Relaxed structures: Nb4CrCuB4

In Nb4CrCuB4, every Cu atom was replaced by Mn, Mo or Os. Each began in the structure of Nb4CrCuB4, and the atoms and the lattice relaxed within its symmetry.

Nb4CrCuB4 (P4/m), relaxed in r2SCAN (our DFT code):
{"group": "P4/m", "cell": {"a": 5.899, "c": 3.286}, "sites": [["B", "4k", 0.1005, 0.3855, 0.5], ["Cr", "1b", 0, 0, 0.5], ["Cu", "1d", 0.5, 0.5, 0.5], ["Nb", "4j", 0.181, 0.6806, 0]]}

Nb4CrCuB4 (P4/m), relaxed in rev-vdW-DF2 (VASP):
{"group": "P4/m", "cell": {"a": 5.893, "c": 3.284}, "sites": [["B", "4k", 0.1001, 0.3848, 0.5], ["Cr", "1b", 0, 0, 0.5], ["Cu", "1d", 0.5, 0.5, 0.5], ["Nb", "4j", 0.1814, 0.6805, 0]]}

Nb4CrCuB4 (P4/m), relaxed in r2SCAN+rVV10 (our DFT code):
{"group": "P4/m", "cell": {"a": 5.888, "c": 3.281}, "sites": [["B", "4k", 0.1008, 0.3854, 0.5], ["Cr", "1b", 0, 0, 0.5], ["Cu", "1d", 0.5, 0.5, 0.5], ["Nb", "4j", 0.1812, 0.6805, 0]]}

Nb4CrCuB4 (P4/m), relaxed in OFR2 (VASP):
{"group": "P4/m", "cell": {"a": 5.878, "c": 3.275}, "sites": [["B", "4k", 0.1016, 0.3845, 0.5], ["Cr", "1b", 0, 0, 0.5], ["Cu", "1d", 0.5, 0.5, 0.5], ["Nb", "4j", 0.1809, 0.6805, 0]]}

Nb4CrCuB4 (P4/m), relaxed in HSE06 (our DFT code):
{"group": "P4/m", "cell": {"a": 5.893, "c": 3.26}, "sites": [["B", "4k", 0.1003, 0.3866, 0.5], ["Cr", "1b", 0, 0, 0.5], ["Cu", "1d", 0.5, 0.5, 0.5], ["Nb", "4j", 0.1801, 0.6818, 0]]}

Nb4MnCrB4 (P4/m), relaxed in PBEsol (our DFT code):
{"group": "P4/m", "cell": {"a": 5.853, "c": 3.243}, "sites": [["B", "4k", 0.1117, 0.3882, 0.5], ["Cr", "1b", 0, 0, 0.5], ["Mn", "1d", 0.5, 0.5, 0.5], ["Nb", "4j", 0.1801, 0.68, 0]]}

Nb4MnCrB4 (P4/m), relaxed in rev-vdW-DF2 (VASP):
{"group": "P4/m", "cell": {"a": 5.88, "c": 3.257}, "sites": [["B", "4k", 0.1109, 0.3888, 0.5], ["Cr", "1b", 0, 0, 0.5], ["Mn", "1d", 0.5, 0.5, 0.5], ["Nb", "4j", 0.1804, 0.6804, 0]]}

Nb4MnCrB4 (P4/m), relaxed in r2SCAN+rVV10 (our DFT code):
{"group": "P4/m", "cell": {"a": 5.883, "c": 3.251}, "sites": [["B", "4k", 0.1104, 0.3888, 0.5], ["Cr", "1b", 0, 0, 0.5], ["Mn", "1d", 0.5, 0.5, 0.5], ["Nb", "4j", 0.1804, 0.6802, 0]]}

Nb4MnCrB4 (P4/m), relaxed in OFR2 (VASP):
{"group": "P4/m", "cell": {"a": 5.87, "c": 3.247}, "sites": [["B", "4k", 0.1118, 0.3881, 0.5], ["Cr", "1b", 0, 0, 0.5], ["Mn", "1d", 0.5, 0.5, 0.5], ["Nb", "4j", 0.1798, 0.6801, 0]]}

Nb4MnCrB4 (P4/m), relaxed in HSE06 (our DFT code):
{"group": "P4/m", "cell": {"a": 5.882, "c": 3.231}, "sites": [["B", "4k", 0.1084, 0.3891, 0.5], ["Cr", "1b", 0, 0, 0.5], ["Mn", "1d", 0.5, 0.5, 0.5], ["Nb", "4j", 0.1808, 0.6806, 0]]}

Nb4CrMoB4 (P4/m), relaxed in r2SCAN (our DFT code):
{"group": "P4/m", "cell": {"a": 6.025, "c": 3.258}, "sites": [["B", "4k", 0.1081, 0.3905, 0.5], ["Cr", "1b", 0, 0, 0.5], ["Mo", "1d", 0.5, 0.5, 0.5], ["Nb", "4j", 0.1766, 0.6842, 0]]}

Nb4CrMoB4 (P4/m), relaxed in rev-vdW-DF2 (VASP):
{"group": "P4/m", "cell": {"a": 6.014, "c": 3.254}, "sites": [["B", "4k", 0.1081, 0.3899, 0.5], ["Cr", "1b", 0, 0, 0.5], ["Mo", "1d", 0.5, 0.5, 0.5], ["Nb", "4j", 0.1768, 0.6844, 0]]}

Nb4CrMoB4 (P4/m), relaxed in r2SCAN+rVV10 (our DFT code):
{"group": "P4/m", "cell": {"a": 6.015, "c": 3.252}, "sites": [["B", "4k", 0.1082, 0.3902, 0.5], ["Cr", "1b", 0, 0, 0.5], ["Mo", "1d", 0.5, 0.5, 0.5], ["Nb", "4j", 0.1766, 0.6842, 0]]}

Nb4CrMoB4 (P4/m), relaxed in OFR2 (VASP):
{"group": "P4/m", "cell": {"a": 6.004, "c": 3.245}, "sites": [["B", "4k", 0.1091, 0.3891, 0.5], ["Cr", "1b", 0, 0, 0.5], ["Mo", "1d", 0.5, 0.5, 0.5], ["Nb", "4j", 0.1762, 0.6841, 0]]}

Nb4CrMoB4 (P4/m), relaxed in HSE06 (our DFT code):
{"group": "P4/m", "cell": {"a": 6.006, "c": 3.236}, "sites": [["B", "4k", 0.1088, 0.3919, 0.5], ["Cr", "1b", 0, 0, 0.5], ["Mo", "1d", 0.5, 0.5, 0.5], ["Nb", "4j", 0.1762, 0.685, 0]]}

Nb4CrOsB4 (P4/m), relaxed in r2SCAN (our DFT code):
{"group": "P4/m", "cell": {"a": 5.944, "c": 3.295}, "sites": [["B", "4k", 0.1125, 0.3884, 0.5], ["Cr", "1b", 0, 0, 0.5], ["Nb", "4j", 0.172, 0.683, 0], ["Os", "1d", 0.5, 0.5, 0.5]]}

Nb4CrOsB4 (P4/m), relaxed in rev-vdW-DF2 (VASP):
{"group": "P4/m", "cell": {"a": 5.936, "c": 3.296}, "sites": [["B", "4k", 0.112, 0.388, 0.5], ["Cr", "1b", 0, 0, 0.5], ["Nb", "4j", 0.1724, 0.6832, 0], ["Os", "1d", 0.5, 0.5, 0.5]]}

Nb4CrOsB4 (P4/m), relaxed in r2SCAN+rVV10 (our DFT code):
{"group": "P4/m", "cell": {"a": 5.934, "c": 3.288}, "sites": [["B", "4k", 0.1126, 0.3883, 0.5], ["Cr", "1b", 0, 0, 0.5], ["Nb", "4j", 0.1721, 0.683, 0], ["Os", "1d", 0.5, 0.5, 0.5]]}

Nb4CrOsB4 (P4/m), relaxed in OFR2 (VASP):
{"group": "P4/m", "cell": {"a": 5.926, "c": 3.284}, "sites": [["B", "4k", 0.1132, 0.3872, 0.5], ["Cr", "1b", 0, 0, 0.5], ["Nb", "4j", 0.1717, 0.6829, 0], ["Os", "1d", 0.5, 0.5, 0.5]]}

Nb4CrOsB4 (P4/m), relaxed in HSE06 (our DFT code):
{"group": "P4/m", "cell": {"a": 5.931, "c": 3.264}, "sites": [["B", "4k", 0.1133, 0.3895, 0.5], ["Cr", "1b", 0, 0, 0.5], ["Nb", "4j", 0.1702, 0.6841, 0], ["Os", "1d", 0.5, 0.5, 0.5]]}

Nb4CrMoB4 (P4/m), held on the lattice of Nb4CrCuB4, relaxed in r2SCAN (our DFT code):
{"group": "P4/m", "cell": {"a": 5.899, "c": 3.286}, "sites": [["B", "4k", 0.108, 0.3891, 0.5], ["Cr", "1b", 0, 0, 0.5], ["Mo", "1d", 0.5, 0.5, 0.5], ["Nb", "4j", 0.1765, 0.684, 0]]}

Nb4CrMoB4 (P4/m), held on the lattice of Nb4CrCuB4, relaxed in PBEsol (our DFT code):
{"group": "P4/m", "cell": {"a": 5.861, "c": 3.271}, "sites": [["B", "4k", 0.1083, 0.3878, 0.5], ["Cr", "1b", 0, 0, 0.5], ["Mo", "1d", 0.5, 0.5, 0.5], ["Nb", "4j", 0.1766, 0.6837, 0]]}

Nb4CrMoB4 (P4/m), held on the lattice of Nb4CrCuB4, relaxed in rev-vdW-DF2 (VASP):
{"group": "P4/m", "cell": {"a": 5.893, "c": 3.284}, "sites": [["B", "4k", 0.108, 0.3886, 0.5], ["Cr", "1b", 0, 0, 0.5], ["Mo", "1d", 0.5, 0.5, 0.5], ["Nb", "4j", 0.1767, 0.6842, 0]]}

Nb4CrMoB4 (P4/m), held on the lattice of Nb4CrCuB4, relaxed in r2SCAN+rVV10 (our DFT code):
{"group": "P4/m", "cell": {"a": 5.888, "c": 3.281}, "sites": [["B", "4k", 0.1081, 0.3889, 0.5], ["Cr", "1b", 0, 0, 0.5], ["Mo", "1d", 0.5, 0.5, 0.5], ["Nb", "4j", 0.1766, 0.684, 0]]}

Nb4CrMoB4 (P4/m), held on the lattice of Nb4CrCuB4, relaxed in OFR2 (VASP):
{"group": "P4/m", "cell": {"a": 5.878, "c": 3.275}, "sites": [["B", "4k", 0.1088, 0.3879, 0.5], ["Cr", "1b", 0, 0, 0.5], ["Mo", "1d", 0.5, 0.5, 0.5], ["Nb", "4j", 0.1762, 0.684, 0]]}

Nb4CrMoB4 (P4/m), held on the lattice of Nb4CrCuB4, relaxed in HSE06 (our DFT code):
{"group": "P4/m", "cell": {"a": 5.893, "c": 3.26}, "sites": [["B", "4k", 0.1088, 0.3905, 0.5], ["Cr", "1b", 0, 0, 0.5], ["Mo", "1d", 0.5, 0.5, 0.5], ["Nb", "4j", 0.1761, 0.6848, 0]]}
